Computed properties of HfV2NbN4 (P4/mmm)

HfV2NbN4 was modelled from HfTi2NbN4 (P4/mmm; itself made from TiN by substitution) by replacing Ti by V.

Method
We optimised the atoms and lattice with plane-wave r2SCAN in our DFT code, keeping the symmetry. For comparison we relaxed it with the hybrid HSE06 (our DFT code) and PBEsol (our DFT code).

Computing times, on virtual CPUs of a shared AMD EPYC server
Method | k-points | One run
r2SCAN (our DFT code) | 12×12×5 | 86 s on 1 CPU
r2SCAN (VASP) | 12×12×5 | not given
PBEsol (our DFT code) | 12×12×5 | 52 s on 1 CPU
TASK (VASP) | 12×12×5 | not given
r2SCAN (our DFT code, second run) | 12×12×5 | 46 s on 1 CPU
HSE06 (our DFT code) | 10×10×4 | 58 s on 8 CPUs
PBEsol+DMFT (w2dynamics) | 16×16×6 | not given
One run is the wall time to compute the 8-atom cell from scratch, at fixed geometry with those k-points, plus any analysis of its bands, orbitals and charges, which differs between methods. DMFT's k-points and times are for primitive cells, which can have fewer atoms, and one run covers its bands and all the iterations of its loop.

A machine-learned potential finds that this structure, once disturbed, distorts and gains at least 22 meV per atom. r2SCAN tends to overstate a metal's moments. HSE06 tends to make a metal's bands too wide and its moments too large, so a GGA is often nearer to measurement. The density of states is a broadened average over interpolated bands, and can be 20% or more from the value at the Fermi level itself. Bulk HfV2NbN4 was computed with parallel spins. At its relaxed geometry under PBEsol, the lower of two antiparallel starts ends about 15 meV per magnetic atom lower, so the moment, gap and stability given are not the ground state's. That test may not hold for r2SCAN, which finds much larger moments.

Structure
Tetragonal, P4/mmm (No. 123), with a = 3.084 Å, c = 8.717 Å
N 2g (0, 0, 0.249), 1d (1/2, 1/2, 1/2), 1c (1/2, 1/2, 0)
V 2h (1/2, 1/2, 0.244)
Nb 1a (0, 0, 0)
Hf 1b (0, 0, 1/2)

Stability
At 0 K, PBEsol finds it unstable in this magnetic order.

Properties
Property | r2SCAN | HSE06 | PBEsol
Formation energy (eV/atom) | −1.373 | −1.389 | −1.275
Spin moment per atom (μB) | 0.49 | 0.50 | 0.12
Volume per atom (Å³) | 10.36 | 10.31 | 9.90
Bulk modulus (GPa) | n/a | n/a | 278
Density of states at E_F (states/eV per atom) | 0.46 | 0.29 | 0.73
Shear modulus (GPa) | n/a | n/a | 160

It has no band gap in r2SCAN, and the states at the Fermi level are mainly V d. It has none in HSE06 either. The machine-learned potential MACE-MPA-0 disagrees on the shear modulus, giving 103 GPa. Dynamical mean-field theory (PBEsol+DMFT in w2dynamics; U = 3.1 eV and J = 0.48 eV on Nb d; U = 5.8 eV and J = 0.64 eV on V d; a static U of 6 eV on N p) describes the paramagnet at 600 K. Such results depend on U and J, and some true Mott insulators stay metals. The paramagnet is a bad metal, in which d electrons of V scatter too strongly to form quasiparticles, so it has no mass enhancement. It has unscreened d moments of up to 2.3 μB.